Relaxed structures: BiSb3Te6

Biaxial strain was applied to BiSb3Te6 in the (001) plane. Positive strain is tensile. Indices refer to the conventional cell of the ordered crystal (Cm). The atoms and the rest of the lattice relaxed, so that the only stress is the imposed one.

BiSb3Te6 (Cm), -2% biaxial strain in the (001) plane, relaxed in PBE+D3(BJ) (VASP):
{"group": "Cm", "cell": {"a": 14.918, "b": 4.169, "c": 9.966, "beta": 94.3}, "sites": [["Bi", "2a", 0.2758, 0.5, 0.805], ["Sb", "2a", 0.0213, 0, 0.7878], ["Sb", "2a", 0.2263, 0, 0.1903], ["Sb", "2a", 0.4823, 0.5, 0.2155], ["Te", "2a", 0.0745, 0.5, 0.3776], ["Te", "2a", 0.1284, 0.5, 0.9917], ["Te", "2a", 0.1727, 0, 0.6262], ["Te", "2a", 0.3236, 0.5, 0.3648], ["Te", "2a", 0.3705, 0, 0.0146], ["Te", "2a", 0.4246, 0, 0.6265]]}

BiSb3Te6 (Cm), -1% biaxial strain in the (001) plane, relaxed in PBE+D3(BJ) (VASP):
{"group": "Cm", "cell": {"a": 15.07, "b": 4.212, "c": 9.826, "beta": 94.3}, "sites": [["Bi", "2a", 0.2748, 0.5, 0.8023], ["Sb", "2a", 0.0224, 0, 0.7894], ["Sb", "2a", 0.2272, 0, 0.1932], ["Sb", "2a", 0.4809, 0.5, 0.2138], ["Te", "2a", 0.0732, 0.5, 0.3749], ["Te", "2a", 0.1303, 0.5, 0.9942], ["Te", "2a", 0.1716, 0, 0.6236], ["Te", "2a", 0.3248, 0.5, 0.3678], ["Te", "2a", 0.3686, 0, 0.0122], ["Te", "2a", 0.4262, 0, 0.6287]]}

BiSb3Te6 (Cm), +1% biaxial strain in the (001) plane, relaxed in PBE+D3(BJ) (VASP):
{"group": "Cm", "cell": {"a": 15.374, "b": 4.297, "c": 9.57, "beta": 94.56}, "sites": [["Bi", "2a", 0.273, 0.5, 0.7974], ["Sb", "2a", 0.0245, 0, 0.7921], ["Sb", "2a", 0.2289, 0, 0.1983], ["Sb", "2a", 0.4782, 0.5, 0.2108], ["Te", "2a", 0.0702, 0.5, 0.3705], ["Te", "2a", 0.1342, 0.5, 0.9985], ["Te", "2a", 0.1697, 0, 0.6189], ["Te", "2a", 0.3271, 0.5, 0.3731], ["Te", "2a", 0.3648, 0, 0.0081], ["Te", "2a", 0.4294, 0, 0.6324]]}

BiSb3Te6 (Cm), +2% biaxial strain in the (001) plane, relaxed in PBE+D3(BJ) (VASP):
{"group": "Cm", "cell": {"a": 15.527, "b": 4.34, "c": 9.446, "beta": 94.7}, "sites": [["Bi", "2a", 0.2721, 0.5, 0.7946], ["Sb", "2a", 0.0257, 0, 0.7939], ["Sb", "2a", 0.2297, 0, 0.2009], ["Sb", "2a", 0.4767, 0.5, 0.2091], ["Te", "2a", 0.0681, 0.5, 0.3682], ["Te", "2a", 0.1362, 0.5, 0.0007], ["Te", "2a", 0.1689, 0, 0.6165], ["Te", "2a", 0.3279, 0.5, 0.3756], ["Te", "2a", 0.363, 0, 0.0059], ["Te", "2a", 0.4316, 0, 0.6347]]}

BiSb3Te6 (Cm), +2% biaxial strain in the (001) plane, other dimensions held, relaxed in PBE+D3(BJ) (VASP):
{"group": "Cm", "cell": {"a": 15.527, "b": 4.34, "c": 9.696, "beta": 94.49}, "sites": [["Bi", "2a", 0.2715, 0.5, 0.7997], ["Sb", "2a", 0.0253, 0, 0.7913], ["Sb", "2a", 0.2301, 0, 0.1958], ["Sb", "2a", 0.4774, 0.5, 0.2117], ["Te", "2a", 0.0686, 0.5, 0.3672], ["Te", "2a", 0.1353, 0.5, 0.9999], ["Te", "2a", 0.1701, 0, 0.622], ["Te", "2a", 0.3266, 0.5, 0.3694], ["Te", "2a", 0.3639, 0, 0.0064], ["Te", "2a", 0.4311, 0, 0.6366]]}
